Relaxed structures: PtS

Biaxial strain was applied to PtS in the (001) plane. Positive strain is tensile. The atoms and the rest of the lattice relaxed, so that the only stress is the imposed one.

PtS (P42/mmc), +1% biaxial strain in the (001) plane, relaxed in PBEsol (VASP):
{"group": "P4_2/mmc", "cell": {"a": 3.509, "c": 6.017}, "sites": [["Pt", "2c", 0, 0.5, 0], ["S", "2e", 0, 0, 0.25]]}

PtS (P42/mmc), +2% biaxial strain in the (001) plane, relaxed in PBEsol (VASP):
{"group": "P4_2/mmc", "cell": {"a": 3.544, "c": 5.967}, "sites": [["Pt", "2c", 0, 0.5, 0], ["S", "2e", 0, 0, 0.25]]}

PtS (P42/mmc), +2% biaxial strain in the (001) plane, other dimensions held, relaxed in PBEsol (VASP):
{"group": "P4_2/mmc", "cell": {"a": 3.544, "c": 6.068}, "sites": [["Pt", "2c", 0, 0.5, 0], ["S", "2e", 0, 0, 0.25]]}
